Computed properties of Zr2TiMo9 (Immm)

Zr2TiMo9 was modelled from TiMo3 (Immm) by replacing 66.7% of the Ti by Hf in an ordered pattern, then replacing Hf by Zr.

The DFT code relaxed the cell in r2SCAN, with the DFT code's soft PAW datasets, plane waves to 500 eV, Gaussian smearing of 0.1 eV. A copy was also relaxed with the hybrid HSE06, PBEsol and the machine-learned potential SevenNet-l3i5.

Computing times, on virtual CPUs of a shared AMD EPYC server
Method | k-points | One run
r2SCAN | 8×8×8 | 3 min on 2 CPUs
PBEsol | 8×8×8 | 1.8 min on 1 CPU
r2SCAN+SOC | 8×8×8 | 2.3 min on 6 CPUs
HSE06 | 8×8×8 | 1.8 min on 16 CPUs
HSEsol | 8×8×8 | 98 s on 16 CPUs
SevenNet-l3i5 | n/a | under 1 s on 1 CPU
One run is the wall time to compute the 12-atom cell from scratch, at fixed geometry with those k-points, plus any analysis of its bands, orbitals and charges, which differs between methods.

HSE06 tends to make a metal's bands too wide and its moments too large, so a GGA is often nearer to measurement. The density of states is a broadened average over interpolated bands, and can be 20% or more from the value at the Fermi level itself.

The crystal is orthorhombic (Immm). Its primitive cell in POSCAR format:
Zr2TiMo9
1.0
0 4.5172 0
4.8113 2.2586 4.5533
4.8113 -2.2586 -4.5533
Zr Ti Mo
2 1 9
Direct
0 0.0022 0.0022
0 0.6644 0.6644
0 0.3333 0.3333
0.5 0.8333 0.8333
0.5 0.171 0.171
0.5 0.4957 0.4957
0.7428 0.7555 0.2412
0.7373 0.0961 0.5706
0.7428 0.4255 0.9112
0.2627 0.5706 0.0961
0.2572 0.9112 0.4255
0.2572 0.2412 0.7555

Property | r2SCAN | HSE06 | PBEsol | SevenNet-l3i5
Formation energy (eV/atom) | −0.043 | −0.016 | −0.059 | −0.079
Volume per atom (Å³) | 16.49 | 16.28 | 16.10 | 16.66
Bulk modulus (GPa) | n/a | n/a | 221 | 203
Density of states within 0.4 eV of E_F (states/eV per atom) | 0.66 | 0.52 | 0.68 | n/a
Shear modulus (GPa) | n/a | n/a | 85 | 28
Debye temperature from elasticity (K) | n/a | n/a | 397 | 231
Highest phonon at Γ (cm⁻¹) | n/a | n/a | 284 | 252

It has no band gap in r2SCAN, and the states at the Fermi level are mainly Mo d. It has none in HSE06 or HSEsol either.

At 0 K, PBEsol finds no imaginary vibration at the zone centre.